Computed properties of LiAlGe (P4/nmm)

This crystal was derived from NaAlGe (P4/nmm) by replacing Na by Li.

How was it computed?
The geometry is from r2SCAN (our DFT code, 500 eV cutoff) under symmetry constraints. Values from PBEsol (our DFT code), the machine-learned potential PET-OMat-S and PW91 (VASP) follow a separate relaxation.

Computing times, on virtual CPUs of a shared Intel Xeon (Granite Rapids) server
Method | k-points | One run
r2SCAN (our DFT code) | 9×9×5 | 33 s on 1 CPU
r2SCAN (VASP) | 9×9×5 | not given
PBEsol (our DFT code) | 9×9×5 | 17 s on 1 CPU
LAK (VASP) | 9×9×5 | not given
PET-OMat-S | n/a | under 1 s on 1 CPU
One run is the wall time to compute the 6-atom cell from scratch, at fixed geometry with those k-points, plus any analysis of its bands, orbitals and charges, which differs between methods.

The density of states is a broadened average over interpolated bands, and can be 20% or more from the value at the Fermi level itself. The orbitals' densities at the program's own Fermi level add up to more than the r2SCAN density of states. Two such values in three are over 10% too low, and some by half.

Where are the atoms?
The crystal is tetragonal (P4/nmm). Its primitive cell in extended XYZ format, in Å:
6
Lattice="4.0358 0 0 0 4.0358 0 0 0 6.7179" pbc="T T T"
Li 2.018 0 4.287
Li 0 2.018 2.431
Al 0 0 0
Al 2.018 2.018 0
Ge 2.018 0 1.612
Ge 0 2.018 5.105

What does the calculation predict?
Property | r2SCAN | PBEsol | PET-OMat-S | PW91
Formation energy (eV/atom) | −0.277 | −0.244 | −0.250 | −0.261
Volume per atom (Å³) | 18.24 | 17.96 | 18.42 | 18.52
Bulk modulus (GPa) | n/a | 44 | 40 | n/a
Density of states at E_F (states/eV per atom) | 0.08 | 0.18 | n/a | 0.16
Highest phonon at Γ (cm⁻¹) | n/a | 349 | 330 | n/a

It has no band gap in r2SCAN.

What is known of its stability?
At 0 K, PBEsol finds no imaginary vibration at the zone centre.